Relaxed structures: SiC

In SiC, every C atom was replaced by Ge or Sn. Each began in the structure of SiC, and the atoms and the lattice relaxed within its symmetry.

SiGe (I212121), relaxed in LDA (Quantum ESPRESSO):
{"group": "I2_12_12_1", "cell": {"a": 5.501, "b": 5.501, "c": 10.998}, "sites": [["Ge", "4b", 0.25, 0.4926, 0], ["Ge", "4c", 0, 0.25, 0.3723], ["Si", "4a", 0.2431, 0, 0.75], ["Si", "4c", 0, 0.25, 0.8725]]}

SiSn (I212121), relaxed in r2SCAN (VASP):
{"group": "I2_12_12_1", "cell": {"a": 5.982, "b": 5.992, "c": 11.984}, "sites": [["Si", "4b", 0.25, 0.032, 0], ["Si", "4c", 0, 0.25, 0.8879], ["Sn", "4a", 0.217, 0.5, 0.75], ["Sn", "4c", 0, 0.25, 0.385]]}

SiSn (I212121), relaxed in LDA (Quantum ESPRESSO):
{"group": "I2_12_12_1", "cell": {"a": 5.914, "b": 5.923, "c": 11.838}, "sites": [["Si", "4b", 0.25, 0.0312, 0], ["Si", "4c", 0, 0.25, 0.8878], ["Sn", "4a", 0.2172, 0.5, 0.75], ["Sn", "4c", 0, 0.25, 0.3849]]}
